Relaxed structures: In3AlAs4

In In3AlAs4, every As atom was replaced by N, P or Sb. Each began in the structure of In3AlAs4, and the atoms and the lattice relaxed within its symmetry.

In3AlAs4 (Pm), relaxed in r2SCAN (VASP):
{"group": "Pm", "cell": {"a": 6.954, "b": 4.23, "c": 7.327, "beta": 90.04}, "sites": [["Al", "1b", 0.0004, 0.5, 0.6665], ["As", "1a", 0.115, 0, 0.8173], ["As", "1a", 0.6209, 0, 0.1651], ["As", "1b", 0.1199, 0.5, 0.3492], ["As", "1b", 0.6452, 0.5, 0.6691], ["In", "1a", 0, 0, 0.1656], ["In", "1a", 0.4971, 0, 0.8281], ["In", "1b", 0.4995, 0.5, 0.3391]]}

In3AlAs4 (Pm), relaxed in PBEsol (Quantum ESPRESSO):
{"group": "Pm", "cell": {"a": 6.932, "b": 4.222, "c": 7.304, "beta": 90.05}, "sites": [["Al", "1b", 0.0007, 0.5, 0.6666], ["As", "1a", 0.1151, 0, 0.8177], ["As", "1a", 0.621, 0, 0.1652], ["As", "1b", 0.1201, 0.5, 0.3483], ["As", "1b", 0.6444, 0.5, 0.6695], ["In", "1a", 0.0002, 0, 0.1654], ["In", "1a", 0.4968, 0, 0.8282], ["In", "1b", 0.4997, 0.5, 0.3391]]}

In3AlAs4 (Pm), relaxed in LAK (VASP):
{"group": "Pm", "cell": {"a": 7.071, "b": 4.285, "c": 7.442, "beta": 90.18}, "sites": [["Al", "1b", 0.001, 0.5, 0.6678], ["As", "1a", 0.1159, 0, 0.8186], ["As", "1a", 0.6202, 0, 0.1642], ["As", "1b", 0.1193, 0.5, 0.3517], ["As", "1b", 0.6472, 0.5, 0.6675], ["In", "1a", 0.4982, 0, 0.8261], ["In", "1a", 0.9982, 0, 0.1665], ["In", "1b", 0.4979, 0.5, 0.3376]]}

In3AlN4 (Pm), relaxed in r2SCAN (VASP):
{"group": "Pm", "cell": {"a": 5.556, "b": 3.419, "c": 5.973, "beta": 90.24}, "sites": [["Al", "1b", 0.0002, 0.5, 0.6648], ["In", "1a", 0.0025, 0, 0.1649], ["In", "1a", 0.5013, 0, 0.8248], ["In", "1b", 0.5008, 0.5, 0.3434], ["N", "1a", 0.1051, 0, 0.805], ["N", "1a", 0.6152, 0, 0.1638], ["N", "1b", 0.112, 0.5, 0.3638], ["N", "1b", 0.661, 0.5, 0.6696]]}

In3AlN4 (Pm), relaxed in LAK (VASP):
{"group": "Pm", "cell": {"a": 5.605, "b": 3.456, "c": 6.032, "beta": 90.15}, "sites": [["Al", "1b", 0.9994, 0.5, 0.6642], ["In", "1a", 0.0023, 0, 0.1663], ["In", "1a", 0.5033, 0, 0.8244], ["In", "1b", 0.5002, 0.5, 0.343], ["N", "1a", 0.1051, 0, 0.8048], ["N", "1a", 0.6147, 0, 0.1639], ["N", "1b", 0.1114, 0.5, 0.3649], ["N", "1b", 0.6617, 0.5, 0.6685]]}

In3AlP4 (Pm), relaxed in r2SCAN (VASP):
{"group": "Pm", "cell": {"a": 6.714, "b": 4.084, "c": 7.079, "beta": 90.06}, "sites": [["Al", "1b", 0.0006, 0.5, 0.6665], ["In", "1a", 0.4975, 0, 0.8278], ["In", "1a", 0.9998, 0, 0.1657], ["In", "1b", 0.4993, 0.5, 0.3391], ["P", "1a", 0.1147, 0, 0.8168], ["P", "1a", 0.6205, 0, 0.165], ["P", "1b", 0.1194, 0.5, 0.3501], ["P", "1b", 0.6462, 0.5, 0.6688]]}

In3AlP4 (Pm), relaxed in PBEsol (Quantum ESPRESSO):
{"group": "Pm", "cell": {"a": 6.684, "b": 4.071, "c": 7.048, "beta": 90.06}, "sites": [["Al", "1b", 0.0008, 0.5, 0.6667], ["In", "1a", 0, 0, 0.1655], ["In", "1a", 0.4972, 0, 0.828], ["In", "1b", 0.4995, 0.5, 0.3391], ["P", "1a", 0.1148, 0, 0.8173], ["P", "1a", 0.6207, 0, 0.1651], ["P", "1b", 0.1197, 0.5, 0.3491], ["P", "1b", 0.6453, 0.5, 0.6692]]}

In3AlP4 (Pm), relaxed in LAK (VASP):
{"group": "Pm", "cell": {"a": 6.783, "b": 4.136, "c": 7.158, "beta": 90.06}, "sites": [["Al", "1b", 0.9996, 0.5, 0.6653], ["In", "1a", 0.4991, 0, 0.8284], ["In", "1a", 0.9998, 0, 0.165], ["In", "1b", 0.5001, 0.5, 0.3402], ["P", "1a", 0.1138, 0, 0.8148], ["P", "1a", 0.6199, 0, 0.1661], ["P", "1b", 0.1188, 0.5, 0.3505], ["P", "1b", 0.647, 0.5, 0.6696]]}

In3AlSb4 (Pm), relaxed in LAK (VASP):
{"group": "Pm", "cell": {"a": 7.656, "b": 4.635, "c": 8.048, "beta": 90.0}, "sites": [["Al", "1b", 0.9996, 0.5, 0.6664], ["In", "1a", 0.4981, 0, 0.8292], ["In", "1a", 0.9994, 0, 0.1652], ["In", "1b", 0.4991, 0.5, 0.3386], ["Sb", "1a", 0.1171, 0, 0.8194], ["Sb", "1a", 0.6214, 0, 0.1656], ["Sb", "1b", 0.1206, 0.5, 0.3472], ["Sb", "1b", 0.6426, 0.5, 0.6684]]}

In3AlP4 (Pm), held on the lattice of In3AlAs4, relaxed in r2SCAN (VASP):
{"group": "Pm", "cell": {"a": 6.954, "b": 4.23, "c": 7.327, "beta": 90.04}, "sites": [["Al", "1b", 0.9997, 0.5, 0.6653], ["In", "1a", 0.4998, 0, 0.8283], ["In", "1a", 0.9988, 0, 0.1671], ["In", "1b", 0.4996, 0.5, 0.3385], ["P", "1a", 0.1151, 0, 0.8173], ["P", "1a", 0.6202, 0, 0.1657], ["P", "1b", 0.1195, 0.5, 0.3499], ["P", "1b", 0.6453, 0.5, 0.6679]]}

In3AlP4 (Pm), held on the lattice of In3AlAs4, relaxed in PBEsol (Quantum ESPRESSO):
{"group": "Pm", "cell": {"a": 6.932, "b": 4.223, "c": 7.304, "beta": 90.05}, "sites": [["Al", "1b", 0, 0.5, 0.6656], ["In", "1a", 0.4995, 0, 0.8285], ["In", "1a", 0.999, 0, 0.1669], ["In", "1b", 0.4997, 0.5, 0.3384], ["P", "1a", 0.1154, 0, 0.8179], ["P", "1a", 0.6204, 0, 0.1659], ["P", "1b", 0.1197, 0.5, 0.3488], ["P", "1b", 0.6441, 0.5, 0.6681]]}

In3AlP4 (Pm), held on the lattice of In3AlAs4, relaxed in LAK (VASP):
{"group": "Pm", "cell": {"a": 7.071, "b": 4.285, "c": 7.441, "beta": 90.17}, "sites": [["Al", "1b", 0, 0.5, 0.6658], ["In", "1a", 0.5011, 0, 0.8273], ["In", "1a", 0.9976, 0, 0.1675], ["In", "1b", 0.4978, 0.5, 0.3374], ["P", "1a", 0.1157, 0, 0.8176], ["P", "1a", 0.6198, 0, 0.1656], ["P", "1b", 0.1187, 0.5, 0.3521], ["P", "1b", 0.6473, 0.5, 0.6668]]}
